Relaxed structures: ScCuSi

The outermost plane of Sc on both faces of a (10-10) film of ScCuSi was replaced by Li, Mg or Cd. The film has 18 atoms in its cell. They relaxed, at the in-plane lattice that an earlier step gave it.

A (10-10) film of ScCuSi, about 11 Å thick (on the ordered crystal's own axes), relaxed in PBEsol:
18
Lattice="6.3275 0 0 0 3.9104 0 0 0 23.2032" pbc="T T F"
Sc 1.846 1.955 6.606
Si 0.07 0 6.904
Cu 4.058 0 7.768
Sc 5.872 1.955 8.723
Cu 1.631 0 8.852
Si 3.137 1.955 8.925
Cu 3.858 0 10.272
Si 6.272 0 10.631
Sc 1.73 1.955 11.246
Sc 4.893 1.955 11.957
Si 3.108 0 12.572
Cu 0.694 0 12.931
Si 6.301 1.955 14.278
Cu 4.795 0 14.351
Sc 2.708 1.955 14.481
Cu 0.894 0 15.435
Si 3.234 0 16.299
Sc 5.01 1.955 16.597

A (10-10) film of ScCuSi, about 11 Å thick (on the ordered crystal's own axes), with Li for the outermost Sc, relaxed in PBEsol:
18
Lattice="6.3275 0 0 0 3.9104 0 0 0 22.9914" pbc="T T F"
Li 1.841 1.955 6.529
Si 0.025 0 6.878
Cu 4.119 0 7.728
Sc 5.896 1.955 8.634
Cu 1.649 0 8.725
Si 3.106 1.955 8.797
Cu 3.827 0 10.179
Si 6.269 0 10.505
Sc 1.742 1.955 11.148
Sc 4.906 1.955 11.843
Si 3.105 0 12.487
Cu 0.663 0 12.812
Si 6.269 1.955 14.194
Cu 4.813 0 14.266
Sc 2.732 1.955 14.357
Cu 0.955 0 15.264
Si 3.189 0 16.113
Li 5.005 1.955 16.463

A (10-10) film of ScCuSi, about 11 Å thick (on the ordered crystal's own axes), with Mg for the outermost Sc, relaxed in PBEsol:
18
Lattice="6.3275 0 0 0 3.9104 0 0 0 22.9914" pbc="T T F"
Mg 1.803 1.955 6.508
Si 0.026 0 6.789
Cu 4.081 0 7.651
Sc 5.902 1.955 8.631
Cu 1.636 0 8.752
Si 3.135 1.955 8.819
Cu 3.863 0 10.144
Si 6.283 0 10.534
Sc 1.745 1.955 11.144
Sc 4.909 1.955 11.847
Si 3.119 0 12.458
Cu 0.7 0 12.848
Cu 4.8 0 14.24
Si 6.299 1.955 14.172
Sc 2.739 1.955 14.36
Cu 0.917 0 15.34
Si 3.189 0 16.202
Mg 4.966 1.955 16.483

A (10-10) film of ScCuSi, about 11 Å thick (on the ordered crystal's own axes), with Cd for the outermost Sc, relaxed in PBEsol:
18
Lattice="6.3275 0 0 0 3.9104 0 0 0 22.9914" pbc="T T F"
Cd 1.777 1.955 6.536
Si 0.035 0 6.795
Cu 4.062 0 7.599
Sc 5.901 1.955 8.653
Cu 1.629 0 8.815
Si 3.151 1.955 8.809
Cu 3.88 0 10.113
Si 6.285 0 10.557
Sc 1.754 1.955 11.135
Sc 4.917 1.955 11.857
Si 3.122 0 12.435
Cu 0.716 0 12.878
Cu 4.792 0 14.176
Si 6.315 1.955 14.182
Sc 2.738 1.955 14.338
Cu 0.898 0 15.392
Si 3.198 0 16.196
Cd 4.941 1.955 16.456
